Relaxed structures: Sc3ZnO

One point defect at a time was put into Sc3ZnO: Sc vacancy; Sc-on-Zn antisite. The perfect cell has 40 atoms. Its lattice was held, and the atoms relaxed.

Sc3ZnO (Pm-3m), relaxed in optPBE-vdW (VASP):
{"group": "Pm-3m", "cell": {"a": 4.377}, "sites": [["O", "1b", 0.5, 0.5, 0.5], ["Sc", "3c", 0, 0.5, 0.5], ["Zn", "1a", 0, 0, 0]]}

Sc3ZnO (Pm-3m), relaxed in LDA (CP2K):
{"group": "Pm-3m", "cell": {"a": 4.261}, "sites": [["O", "1b", 0.5, 0.5, 0.5], ["Sc", "3c", 0, 0.5, 0.5], ["Zn", "1a", 0, 0, 0]]}

A neutral Sc vacancy in Sc3ZnO (Pm-3m), 40-atom cell, relaxed in r2SCAN (our DFT code):
{"group": "P4/mmm", "cell": {"a": 8.692, "c": 8.692}, "sites": [["O", "2g", 0, 0, 0.256], ["O", "2h", 0.5, 0.5, 0.2511], ["O", "4i", 0, 0.5, 0.2495], ["Sc", "1b", 0, 0, 0.5], ["Sc", "1c", 0.5, 0.5, 0], ["Sc", "1d", 0.5, 0.5, 0.5], ["Sc", "2e", 0, 0.5, 0.5], ["Sc", "2f", 0, 0.5, 0], ["Sc", "8s", 0, 0.2455, 0.2339], ["Sc", "8t", 0.2494, 0.5, 0.2499], ["Zn", "4j", 0.2582, 0.2582, 0], ["Zn", "4k", 0.2494, 0.2494, 0.5]]}

A neutral Sc vacancy in Sc3ZnO (Pm-3m), 40-atom cell, relaxed in PBEsol (our DFT code):
{"group": "P4/mmm", "cell": {"a": 8.623, "c": 8.623}, "sites": [["O", "2g", 0, 0, 0.2542], ["O", "2h", 0.5, 0.5, 0.251], ["O", "4i", 0, 0.5, 0.2497], ["Sc", "1b", 0, 0, 0.5], ["Sc", "1c", 0.5, 0.5, 0], ["Sc", "1d", 0.5, 0.5, 0.5], ["Sc", "2e", 0, 0.5, 0.5], ["Sc", "2f", 0, 0.5, 0], ["Sc", "8s", 0, 0.2459, 0.2354], ["Sc", "8t", 0.2492, 0.5, 0.2502], ["Zn", "4j", 0.2586, 0.2586, 0], ["Zn", "4k", 0.2491, 0.2491, 0.5]]}

A neutral Sc vacancy in Sc3ZnO (Pm-3m), 40-atom cell, relaxed in optPBE-vdW (VASP):
{"group": "P4/mmm", "cell": {"a": 8.753, "c": 8.753}, "sites": [["O", "2g", 0, 0, 0.2544], ["O", "2h", 0.5, 0.5, 0.251], ["O", "4i", 0, 0.5, 0.2497], ["Sc", "1b", 0, 0, 0.5], ["Sc", "1c", 0.5, 0.5, 0], ["Sc", "1d", 0.5, 0.5, 0.5], ["Sc", "2e", 0, 0.5, 0.5], ["Sc", "2f", 0, 0.5, 0], ["Sc", "8s", 0, 0.2457, 0.2343], ["Sc", "8t", 0.2493, 0.5, 0.2501], ["Zn", "4j", 0.2581, 0.2581, 0], ["Zn", "4k", 0.2491, 0.2491, 0.5]]}

A neutral Sc vacancy in Sc3ZnO (Pm-3m), 40-atom cell, relaxed in LDA (CP2K):
{"group": "P4/mmm", "cell": {"a": 8.522, "c": 8.522}, "sites": [["O", "2g", 0, 0, 0.2531], ["O", "2h", 0.5, 0.5, 0.2508], ["O", "4i", 0, 0.5, 0.2497], ["Sc", "1b", 0, 0, 0.5], ["Sc", "1c", 0.5, 0.5, 0], ["Sc", "1d", 0.5, 0.5, 0.5], ["Sc", "2e", 0, 0.5, 0.5], ["Sc", "2f", 0, 0.5, 0], ["Sc", "8s", 0, 0.246, 0.2347], ["Sc", "8t", 0.2491, 0.5, 0.2504], ["Zn", "4j", 0.2589, 0.2589, 0], ["Zn", "4k", 0.249, 0.249, 0.5]]}

A neutral Sc-on-Zn antisite in Sc3ZnO (Pm-3m), 40-atom cell, relaxed in r2SCAN (our DFT code):
{"group": "Pm-3m", "cell": {"a": 8.692}, "sites": [["O", "8g", 0.2522, 0.2522, 0.2522], ["Sc", "1a", 0, 0, 0], ["Sc", "12i", 0, 0.2526, 0.2526], ["Sc", "12j", 0.2528, 0.2528, 0.5], ["Zn", "1b", 0.5, 0.5, 0.5], ["Zn", "3c", 0, 0.5, 0.5], ["Zn", "3d", 0, 0, 0.5]]}

A neutral Sc-on-Zn antisite in Sc3ZnO (Pm-3m), 40-atom cell, relaxed in PBEsol (our DFT code):
{"group": "Pm-3m", "cell": {"a": 8.623}, "sites": [["O", "8g", 0.2517, 0.2517, 0.2517], ["Sc", "1a", 0, 0, 0], ["Sc", "12i", 0, 0.2531, 0.2531], ["Sc", "12j", 0.2528, 0.2528, 0.5], ["Zn", "1b", 0.5, 0.5, 0.5], ["Zn", "3c", 0, 0.5, 0.5], ["Zn", "3d", 0, 0, 0.5]]}

A neutral Sc-on-Zn antisite in Sc3ZnO (Pm-3m), 40-atom cell, relaxed in optPBE-vdW (VASP):
{"group": "Pm-3m", "cell": {"a": 8.753}, "sites": [["O", "8g", 0.2519, 0.2519, 0.2519], ["Sc", "1a", 0, 0, 0], ["Sc", "12i", 0, 0.2523, 0.2523], ["Sc", "12j", 0.2527, 0.2527, 0.5], ["Zn", "1b", 0.5, 0.5, 0.5], ["Zn", "3c", 0, 0.5, 0.5], ["Zn", "3d", 0, 0, 0.5]]}

A neutral Sc-on-Zn antisite in Sc3ZnO (Pm-3m), 40-atom cell, relaxed in LDA (CP2K):
{"group": "Pm-3m", "cell": {"a": 8.522}, "sites": [["O", "8g", 0.2515, 0.2515, 0.2515], ["Sc", "1a", 0, 0, 0], ["Sc", "12i", 0, 0.2536, 0.2536], ["Sc", "12j", 0.2529, 0.2529, 0.5], ["Zn", "1b", 0.5, 0.5, 0.5], ["Zn", "3c", 0, 0.5, 0.5], ["Zn", "3d", 0, 0, 0.5]]}
